Relaxed structures: YTaO4

Films of YTaO4 with (110) faces were cut to different thicknesses. Each has the bulk's composition, and bare surfaces. The in-plane lattice was held at the bulk's, and all atoms relaxed.

YTaO4 (C2/c), relaxed in r2SCAN+rVV10:
{"group": "C2/c", "cell": {"a": 6.97, "b": 10.915, "c": 5.048, "beta": 130.66}, "sites": [["O", "8f", 0.1582, 0.2894, 0.1617], ["O", "8f", 0.2424, 0.4688, 0.7128], ["Ta", "4e", 0, 0.3981, 0.25], ["Y", "4e", 0, 0.1315, 0.75]]}

The (110) surface of YTaO4 (C2/c), 4.7 Å film, relaxed in HSE06:
12
Lattice="5.0485 -0.0008 0 -2.2589 6.0865 0 0 0 16.4973" pbc="T T F"
O 2.723 3.238 6.2
O 0.753 0.918 6.286
Y -1.029 4.97 6.766
Ta 1.784 2.114 7.281
O 2.893 0.227 7.471
O 0.322 3.292 7.822
O 3 5.104 8.676
O 2.688 2.082 9.026
Ta 3.797 0.195 9.216
Y -0.697 3.427 9.731
O -0.221 1.392 10.211
O 0.599 5.157 10.297

The (110) surface of YTaO4 (C2/c), 4.7 Å film, relaxed in PBEsol:
12
Lattice="5.0392 0.0003 0 -2.2534 6.0546 0 0 0 16.4973" pbc="T T F"
O 2.723 3.211 6.193
O 0.717 0.915 6.311
Y -1.032 4.939 6.77
Ta 1.777 2.104 7.296
O 2.89 0.233 7.451
O 0.322 3.304 7.828
O 2.996 5.049 8.67
O 2.682 2.065 9.047
Ta 3.794 0.195 9.201
Y -0.689 3.414 9.727
O -0.185 1.384 10.186
O 0.595 5.142 10.304

The (110) surface of YTaO4 (C2/c), 4.7 Å film, relaxed in r2SCAN:
12
Lattice="5.0601 -0.0059 0 -2.2702 6.0938 0 0 0 16.4973" pbc="T T F"
O 2.722 3.226 6.201
O 0.72 0.922 6.327
Y -1.035 4.97 6.759
Ta 1.775 2.121 7.303
O 2.907 0.229 7.454
O 0.32 3.322 7.826
O 3.001 5.077 8.671
O 2.684 2.076 9.044
Ta 3.817 0.184 9.194
Y -0.704 3.435 9.738
O -0.189 1.389 10.17
O 0.599 5.173 10.297

The (110) surface of YTaO4 (C2/c), 4.7 Å film, relaxed in r2SCAN+rVV10:
12
Lattice="5.0482 -0.0053 0 -2.2641 6.0668 0 0 0 16.4973" pbc="T T F"
O 2.71 3.204 6.199
O 0.693 0.919 6.353
Y -1.031 4.939 6.755
Ta 1.766 2.111 7.315
O 2.901 0.232 7.444
O 0.319 3.323 7.833
O 2.995 5.039 8.664
O 2.678 2.064 9.053
Ta 3.813 0.185 9.183
Y -0.702 3.429 9.742
O -0.162 1.382 10.144
O 0.604 5.159 10.298

The (110) surface of YTaO4 (C2/c), 9.5 Å film, relaxed in HSE06:
24
Lattice="5.0485 -0.0008 0 -2.2589 6.0865 0 0 0 21.2462" pbc="T T F"
O 2.489 3.1 6.329
Y -1.107 4.816 6.797
O 0.266 0.827 6.964
O 2.719 0.327 7.233
Ta 1.571 2.131 7.59
O 0.251 3.503 7.886
O 2.891 4.841 8.603
Ta 4.006 0.278 8.681
O 2.771 2.074 9.134
O 0.199 1.439 9.589
O 0.576 5.577 9.905
Y -0.684 3.608 10.023
Y 1.749 1.012 11.223
O -1.77 5.13 11.341
O 0.866 3.181 11.657
O 3.342 2.545 12.112
Ta 2.107 4.341 12.565
O 0.963 5.864 12.644
O 0.814 1.117 13.36
Ta -0.506 2.489 13.656
O 3.395 4.292 14.013
O 0.799 3.793 14.283
Y -0.087 5.89 14.449
O 3.624 1.519 14.917

The (110) surface of YTaO4 (C2/c), 9.5 Å film, relaxed in PBEsol:
24
Lattice="5.0392 0.0003 0 -2.2534 6.0546 0 0 0 21.2462" pbc="T T F"
O 2.464 3.072 6.362
Y -1.14 4.773 6.808
O 0.226 0.808 6.969
O 2.68 0.317 7.252
Ta 1.539 2.1 7.632
O 0.227 3.496 7.898
O 2.876 4.797 8.627
Ta 3.986 0.277 8.686
O 2.775 2.053 9.166
O 0.229 1.442 9.565
O 0.575 5.524 9.923
Y -0.69 3.59 10.027
Y 1.754 1.006 11.219
O -1.765 5.127 11.323
O 0.835 3.154 11.681
O 3.328 2.544 12.08
Ta 2.117 4.32 12.56
O 0.974 5.854 12.619
O 0.837 1.1 13.348
Ta -0.475 2.496 13.615
O 3.423 4.28 13.995
O 0.838 3.788 14.277
Y -0.049 5.878 14.438
O 3.639 1.524 14.884

The (110) surface of YTaO4 (C2/c), 9.5 Å film, relaxed in r2SCAN:
24
Lattice="5.0601 -0.0059 0 -2.2702 6.0938 0 0 0 21.2462" pbc="T T F"
O 2.498 3.093 6.328
Y -1.111 4.818 6.786
O 0.27 0.827 6.958
O 2.731 0.319 7.234
Ta 1.571 2.13 7.596
O 0.253 3.508 7.888
O 2.894 4.831 8.601
Ta 4.016 0.261 8.684
O 2.77 2.069 9.146
O 0.197 1.436 9.588
O 0.575 5.569 9.913
Y -0.694 3.605 10.026
Y 1.757 1.017 11.22
O -1.783 5.148 11.333
O 0.866 3.187 11.658
O 3.353 2.548 12.1
Ta 2.107 4.356 12.562
O 0.958 5.879 12.645
O 0.81 1.114 13.358
Ta -0.509 2.492 13.65
O 3.391 4.298 14.012
O 0.792 3.795 14.288
Y -0.097 5.899 14.46
O 3.625 1.524 14.918

The (110) surface of YTaO4 (C2/c), 9.5 Å film, relaxed in r2SCAN+rVV10:
24
Lattice="5.0482 -0.0053 0 -2.2641 6.0668 0 0 0 21.2462" pbc="T T F"
O 2.482 3.069 6.34
Y -1.119 4.785 6.786
O 0.252 0.817 6.964
O 2.71 0.309 7.248
Ta 1.557 2.111 7.615
O 0.245 3.496 7.895
O 2.883 4.797 8.606
Ta 4.003 0.255 8.689
O 2.769 2.052 9.159
O 0.212 1.43 9.576
O 0.578 5.533 9.925
Y -0.697 3.589 10.027
Y 1.757 1.013 11.219
O -1.782 5.136 11.321
O 0.849 3.172 11.67
O 3.34 2.545 12.088
Ta 2.106 4.342 12.557
O 0.962 5.867 12.64
O 0.815 1.106 13.351
Ta -0.496 2.491 13.631
O 3.399 4.288 13.998
O 0.809 3.785 14.283
Y -0.084 5.885 14.46
O 3.627 1.528 14.906

The (110) surface of YTaO4 (C2/c), 14.2 Å film, relaxed in HSE06:
36
Lattice="5.0485 -0.0008 0 -2.2589 6.0865 0 0 0 25.9951" pbc="T T F"
O 2.491 3.093 6.316
Y -1.108 4.814 6.778
O 0.266 0.826 6.95
O 2.718 0.317 7.239
Ta 1.57 2.129 7.581
O 0.254 3.507 7.867
O 2.896 4.844 8.585
Ta 4.016 0.287 8.676
O 2.789 2.074 9.108
O 0.225 1.451 9.57
O 0.611 5.582 9.931
Y -0.699 3.615 9.999
Y 1.777 1.011 11.235
O -1.799 5.165 11.289
O 0.825 3.225 11.697
O 3.343 2.595 11.97
Ta 2.068 4.463 12.528
O 0.898 5.887 12.746
O 0.699 1.043 13.249
Ta -0.471 2.467 13.467
O 3.302 4.333 14.025
O 0.772 3.705 14.298
O 3.396 1.765 14.706
Y -0.18 5.919 14.76
Y 2.296 3.315 15.996
O 0.986 1.348 16.064
O 1.372 5.479 16.425
O -1.192 4.856 16.887
Ta -0.16 0.556 17.319
O 3.749 2.085 17.41
O 1.343 3.422 18.128
Ta 0.027 4.801 18.414
O 1.138 0.527 18.756
O 3.59 0.017 19.045
Y 2.705 2.116 19.218
O -0.894 3.837 19.679

The (110) surface of YTaO4 (C2/c), 14.2 Å film, relaxed in PBEsol:
36
Lattice="5.0392 0.0003 0 -2.2534 6.0546 0 0 0 25.9951" pbc="T T F"
O 2.466 3.065 6.358
Y -1.143 4.77 6.801
O 0.224 0.807 6.968
O 2.678 0.306 7.267
Ta 1.538 2.099 7.631
O 0.228 3.499 7.891
O 2.877 4.797 8.62
Ta 3.993 0.284 8.693
O 2.786 2.051 9.151
O 0.245 1.449 9.562
Y -0.702 3.597 10.014
O 0.606 5.53 9.962
Y 1.778 1.009 11.241
O -1.793 5.155 11.287
O 0.819 3.196 11.7
O 3.334 2.586 11.967
Ta 2.063 4.442 12.528
O 0.892 5.875 12.743
O 0.704 1.02 13.253
Ta -0.467 2.452 13.467
O 3.301 4.309 14.028
O 0.777 3.699 14.295
O 3.388 1.74 14.708
Y -0.182 5.885 14.754
O 0.99 1.364 16.033
Y 2.298 3.298 15.981
O 1.35 5.445 16.433
O -1.191 4.843 16.844
Ta -0.144 0.556 17.302
O 3.758 2.097 17.375
O 1.367 3.396 18.104
Ta 0.058 4.795 18.364
O 1.171 0.534 18.729
O 3.625 0.032 19.027
Y 2.739 2.124 19.195
O -0.87 3.829 19.637

The (110) surface of YTaO4 (C2/c), 14.2 Å film, relaxed in r2SCAN:
36
Lattice="5.0601 -0.0059 0 -2.2702 6.0938 0 0 0 25.9951" pbc="T T F"
O 2.509 3.089 6.312
Y -1.103 4.818 6.766
O 0.279 0.829 6.943
O 2.739 0.31 7.237
Ta 1.579 2.131 7.584
O 0.264 3.515 7.868
O 2.906 4.835 8.582
Ta 4.033 0.271 8.678
O 2.793 2.069 9.119
O 0.228 1.448 9.57
O 0.616 5.575 9.938
Y -0.697 3.613 10.001
Y 1.79 1.018 11.23
O -1.803 5.178 11.281
O 0.841 3.225 11.691
O 3.365 2.59 11.967
Ta 2.069 4.477 12.522
O 0.894 5.9 12.745
O 0.7 1.034 13.25
Ta -0.475 2.456 13.473
O 3.289 4.337 14.029
O 0.753 3.709 14.304
O 3.397 1.756 14.714
Y -0.196 5.916 14.765
Y 2.29 3.321 15.994
O 0.977 1.359 16.057
O 1.366 5.485 16.425
O -1.2 4.865 16.876
Ta -0.169 0.569 17.317
O 3.747 2.093 17.413
O 1.329 3.419 18.127
Ta 0.014 4.803 18.411
O 1.124 0.53 18.758
O 3.585 0.011 19.052
Y 2.697 2.116 19.229
O -0.915 3.845 19.683

The (110) surface of YTaO4 (C2/c), 14.2 Å film, relaxed in r2SCAN+rVV10:
36
Lattice="5.0482 -0.0053 0 -2.2641 6.0668 0 0 0 25.9951" pbc="T T F"
O 2.492 3.06 6.332
Y -1.114 4.781 6.773
O 0.258 0.815 6.957
O 2.716 0.297 7.257
Ta 1.564 2.108 7.61
O 0.256 3.499 7.883
O 2.893 4.796 8.595
Ta 4.019 0.261 8.69
O 2.791 2.049 9.139
O 0.24 1.438 9.566
Y -0.698 3.594 10.009
O 0.617 5.536 9.957
Y 1.787 1.012 11.235
O -1.801 5.16 11.278
O 0.832 3.206 11.697
O 3.352 2.581 11.97
Ta 2.063 4.458 12.522
O 0.893 5.884 12.745
O 0.698 1.02 13.25
Ta -0.473 2.446 13.473
O 3.288 4.317 14.025
O 0.759 3.698 14.298
O 3.392 1.744 14.717
Y -0.196 5.892 14.76
O 0.974 1.368 16.038
Y 2.289 3.309 15.986
O 1.351 5.466 16.429
O -1.2 4.855 16.856
Ta -0.164 0.575 17.305
O 3.746 2.102 17.4
O 1.335 3.405 18.112
Ta 0.027 4.796 18.385
O 1.139 0.539 18.738
O 3.597 0.021 19.038
Y 2.705 2.123 19.222
O -0.901 3.843 19.663
